Relaxed structures: TaNbN2

Films of TaNbN2 with (100) faces were cut to different thicknesses. Each has the bulk's composition, and bare surfaces. Indices refer to the conventional cell of the ordered crystal (Imm2). On the hexagonal axes of the simpler crystal in which Nb and Ta aren't told apart, (100) is of the type {11-20}. The in-plane lattice was held at the bulk's, and all atoms relaxed.

TaNbN2 (Imm2), relaxed in PBEsol (GPAW):
{"group": "Imm2", "cell": {"a": 2.928, "b": 5.726, "c": 5.07}, "sites": [["N", "4d", 0, 0.2492, 0.3333], ["Nb", "2a", 0, 0, 0.6675], ["Ta", "2b", 0, 0.5, 0.6659]]}

The (100) surface of TaNbN2 (Imm2), 4.4 Å film, relaxed in PBEsol (GPAW):
12
Lattice="5.726 0 0 0 5.0705 0 0 0 15.9279" pbc="T T F"
N 1.448 0.745 6.633
N 4.278 0.745 6.633
Nb 2.863 4.298 6.568
Ta 0 4.38 6.601
Nb 0 1.693 7.964
Ta 2.863 1.661 7.964
N 1.437 3.367 7.964
N 4.289 3.367 7.964
N 1.448 0.745 9.295
N 4.278 0.745 9.295
Ta 0 4.38 9.326
Nb 2.863 4.298 9.36

The (100) surface of TaNbN2 (Imm2), 5.9 Å film, relaxed in PBEsol (GPAW):
16
Lattice="5.726 0 0 0 5.0705 0 0 0 17.3918" pbc="T T F"
Nb 2.863 4.328 6.584
Ta 0 4.356 6.617
N 1.435 0.73 6.661
N 4.291 0.73 6.661
Nb 0 1.693 7.94
Ta 2.863 1.692 7.926
N 1.43 3.377 7.927
N 4.296 3.377 7.927
N 1.433 0.842 9.465
N 4.293 0.842 9.465
Ta 0 4.227 9.466
Nb 2.863 4.228 9.452
N 1.428 3.265 10.73
N 4.298 3.265 10.73
Nb 0 1.792 10.807
Ta 2.863 1.821 10.775

The (100) surface of TaNbN2 (Imm2), 7.3 Å film, relaxed in PBEsol (GPAW):
20
Lattice="5.726 0 0 0 5.0705 0 0 0 18.8558" pbc="T T F"
Nb 2.863 4.313 6.572
Ta 0 4.351 6.606
N 1.439 0.723 6.663
N 4.287 0.723 6.663
Nb 0 1.697 7.935
Ta 2.863 1.687 7.941
N 1.433 3.372 7.943
N 4.293 3.372 7.943
N 1.432 0.88 9.428
N 4.294 0.88 9.428
Ta 0 4.248 9.428
Nb 2.863 4.224 9.428
Nb 0 1.697 10.92
Ta 2.863 1.687 10.915
N 1.433 3.372 10.913
N 4.293 3.372 10.913
N 1.439 0.723 12.193
N 4.287 0.723 12.193
Ta 0 4.351 12.25
Nb 2.863 4.313 12.284

The (100) surface of TaNbN2 (Imm2), 8.8 Å film, relaxed in PBEsol (GPAW):
24
Lattice="5.726 0 0 0 5.0705 0 0 0 20.3197" pbc="T T F"
Ta 0 4.344 6.601
Nb 2.863 4.311 6.571
N 1.437 0.718 6.653
N 4.289 0.718 6.653
Nb 0 1.692 7.929
Ta 2.863 1.686 7.931
N 1.429 3.37 7.955
N 4.297 3.37 7.955
N 1.436 0.867 9.433
N 4.29 0.867 9.433
Ta 0 4.246 9.437
Nb 2.863 4.233 9.427
Nb 0 1.698 10.893
Ta 2.863 1.71 10.883
N 1.427 3.403 10.887
N 4.299 3.403 10.887
N 1.434 0.835 12.365
N 4.292 0.835 12.365
Ta 0 4.221 12.389
Nb 2.863 4.227 12.391
Nb 0 1.776 13.748
Ta 2.863 1.809 13.718
N 1.426 3.253 13.667
N 4.3 3.253 13.667
